Relaxed structures: Si4CGe3

The amount of Pb in Si4CGe3 was varied, by putting it in place of one Si atom (site 8 of 8) in cells of 32 and 16 atoms. In each cell the atoms and the lattice relaxed.

Pb substituting for Si (site 8 of 8) in Si4CGe3 (Pmm2), 6.25% Pb, relaxed in r2SCAN:
32
Lattice="-3.7287 3.7799 0 -3.7287 -3.7799 0 3.7287 0 21.3965" pbc="T T T"
Ge -4.011 -1.89 1.241
Ge -3.446 1.89 1.241
Si -3.729 0 2.613
Si 0 0 2.613
Ge -1.864 -0.06 4.066
Ge -5.593 0.06 4.066
Ge -1.864 1.89 5.478
Ge -1.864 -1.89 5.583
Ge -3.751 -1.89 7.031
Ge -3.706 1.89 7.031
C -3.729 0 8.081
C 0 0 8.081
Ge -5.593 0.01 9.15
Ge -1.864 -0.01 9.15
Si -1.864 -1.89 10.59
Si -1.864 1.89 10.56
Si 0.013 -1.89 11.959
Si -0.013 1.89 11.959
Si -3.729 0 13.33
Si 0 0 13.33
Ge -1.864 -0.03 14.771
Ge 1.864 0.03 14.771
Si -1.864 1.89 16.135
Si -1.864 -1.89 16.25
Si 0.059 -1.89 17.572
Si -0.059 1.89 17.572
Si -3.729 0 18.938
Si 0 0 18.938
C -1.864 -0.241 19.847
C 1.864 0.241 19.847
Si -1.864 -1.89 20.851
Pb -1.864 1.89 21.098

Pb substituting for Si (site 8 of 8) in Si4CGe3 (Pmm2), 6.25% Pb, relaxed in PBEsol:
32
Lattice="-3.6932 3.7838 0 -3.6932 -3.7838 0 3.6932 0 21.4407" pbc="T T T"
Ge -4.143 -1.892 1.292
Ge -3.243 1.892 1.292
Si -3.693 0 2.625
Si 0 0 2.625
Ge -1.847 -0.09 4.094
Ge -5.54 0.09 4.094
Ge -1.847 1.892 5.472
Ge -1.847 -1.892 5.641
Ge -3.734 -1.892 7.077
Ge -3.652 1.892 7.077
C -3.693 0 8.109
C 0 0 8.109
Ge -5.54 0.017 9.165
Ge -1.847 -0.017 9.165
Si -1.847 -1.892 10.613
Si -1.847 1.892 10.565
Si 0.02 -1.892 11.983
Si -0.02 1.892 11.983
Si -3.693 0 13.348
Si 0 0 13.348
Ge -1.847 -0.039 14.802
Ge 1.847 0.039 14.802
Si -1.847 1.892 16.15
Si -1.847 -1.892 16.289
Si 0.065 -1.892 17.609
Si -0.065 1.892 17.609
Si -3.693 0 18.971
Si 0 0 18.971
C -1.847 -0.236 19.839
C 1.847 0.236 19.839
Si -1.847 -1.892 20.751
Pb -1.847 1.892 21.183

Pb substituting for Si (site 8 of 8) in Si4CGe3 (Pmm2), 6.25% Pb, relaxed in HSE06:
32
Lattice="-3.7353 3.7666 0 -3.7353 -3.7666 0 3.7353 0 21.3725" pbc="T T T"
Ge -3.99 -1.883 1.214
Ge -3.48 1.883 1.214
Si -3.735 0 2.602
Si 0 0 2.602
Ge -1.868 -0.055 4.047
Ge -5.603 0.055 4.047
Ge -1.868 1.883 5.473
Ge -1.868 -1.883 5.57
Ge -3.756 -1.883 7.022
Ge -3.715 1.883 7.022
C -3.735 0 8.07
C 0 0 8.07
Ge -5.603 0.01 9.13
Ge -1.868 -0.01 9.13
Si -1.868 1.883 10.549
Si -1.868 -1.883 10.578
Si 0.013 -1.883 11.943
Si -0.013 1.883 11.943
Si -3.735 0 13.317
Si 0 0 13.317
Ge -1.868 -0.03 14.758
Ge 1.868 0.03 14.758
Si -1.868 1.883 16.13
Si -1.868 -1.883 16.243
Si 0.057 -1.883 17.561
Si -0.057 1.883 17.561
Si -3.735 0 18.931
Si 0 0 18.931
C -1.868 -0.22 19.839
C 1.868 0.22 19.839
Si -1.868 -1.883 20.848
Pb -1.868 1.883 21.078

Pb substituting for Si (site 8 of 8) in Si4CGe3 (Pmm2), 12.5% Pb, relaxed in r2SCAN:
16
Lattice="3.7375 0 0 0 3.8283 0 0 0 21.787" pbc="T T T"
Ge 0 1.914 1.484
Si 0 0 2.852
Ge 1.869 0 4.311
Ge 1.869 1.914 5.761
Ge 0 1.914 7.262
C 0 0 8.289
Ge 1.869 0 9.357
Si 1.869 1.914 10.765
Si 0 1.914 12.149
Si 0 0 13.505
Ge 1.869 0 14.947
Si 1.869 1.914 16.356
Si 0 1.914 17.737
Si 0 0 19.087
C 1.869 0 19.979
Pb 1.869 1.914 21.349

Pb substituting for Si (site 8 of 8) in Si4CGe3 (Pmm2), 12.5% Pb, relaxed in PBEsol:
16
Lattice="3.7241 0 0 0 3.8237 0 0 0 21.742" pbc="T T T"
Ge 0 1.912 1.47
Si 0 0 2.839
Ge 1.862 0 4.304
Ge 1.862 1.912 5.756
Ge 0 1.912 7.268
C 0 0 8.274
Ge 1.862 0 9.328
Si 1.862 1.912 10.738
Si 0 1.912 12.123
Si 0 0 13.476
Ge 1.862 0 14.922
Si 1.862 1.912 16.33
Si 0 1.912 17.712
Si 0 0 19.059
C 1.862 0 19.925
Pb 1.862 1.912 21.284

Pb substituting for Si (site 8 of 8) in Si4CGe3 (Pmm2), 12.5% Pb, relaxed in HSE06:
16
Lattice="3.728 0 0 0 3.826 0 0 0 21.7742" pbc="T T T"
Ge 0 1.913 1.466
Si 0 0 2.838
Ge 1.864 0 4.301
Ge 1.864 1.913 5.757
Ge 0 1.913 7.268
C 0 0 8.284
Ge 1.864 0 9.345
Si 1.864 1.913 10.756
Si 0 1.913 12.141
Si 0 0 13.495
Ge 1.864 0 14.943
Si 1.864 1.913 16.353
Si 0 1.913 17.736
Si 0 0 19.084
C 1.864 0 19.987
Pb 1.864 1.913 21.327
